Na2HgSnCl6 (R3)

Na2HgSnCl6 was built from Na2CdSnCl6 (R3) by replacing Cd by Hg.

Method
Structure relaxed by r2SCAN in our DFT code. Relaxed separately: the hybrid HSE06 (our DFT code) and PBEsol (our DFT code).

Computing times, on virtual CPUs of a shared AMD EPYC server
Method | k-points | One run
r2SCAN (our DFT code) | 6×6×6 | 2.1 min on 1 CPU
PBEsol (our DFT code) | 6×6×6 | 75 s on 1 CPU
r2SCAN+SOC (our DFT code) | 6×6×6 | 2.2 min on 2 CPUs
r2SCANh (VASP) | 3×3×3 | not given
HSE06 (our DFT code) | 6×6×6 | 66 s on 8 CPUs
One run is the wall time to compute the 10-atom cell from scratch, at fixed geometry with those k-points, plus any analysis of its bands, orbitals and charges, which differs between methods.

A machine-learned potential finds that this structure, once disturbed, distorts and gains at least 5 meV per atom. Spin-orbit coupling is left out of the properties listed below, though the crystal holds Hg.

Properties
Band gap (eV): r2SCAN gives 1.92, HSE06 gives 2.58, PBEsol gives 1.52
Formation energy (eV/atom): r2SCAN gives −1.388, HSE06 gives −1.276, PBEsol gives −1.241
Volume per atom (Å³): r2SCAN gives 26.63, HSE06 gives 27.10, PBEsol gives 26.28
Bulk modulus (GPa): PBEsol gives 28

In r2SCAN the gap is indirect; the valence edge is mainly Cl p and Sn s; the conduction edge is mainly Hg s and Cl p.

Stability
At 0 K, r2SCAN finds no imaginary vibration at the zone centre, though the machine-learned potential PET-MAD-S 1.6 finds it unstable, with imaginary vibration in a supercell of 80 atoms (down to 56i cm⁻¹).

Structure
{"space_group": "R3 (No. 146, hexagonal axes)", "abc_angstrom": [6.983, 6.983, 18.918], "angles": [90, 90, 120], "sites": [["Na", "3a", 0, 0, 0.0005], ["Na", "3a", 0, 0, 0.4991], ["Cl", "9b", 0.3216, 0.0143, 0.098], ["Cl", "9b", 0.329, 0.3649, 0.269], ["Hg", "3a", 0, 0, 0.6994], ["Sn", "3a", 0, 0, 0.1996]]}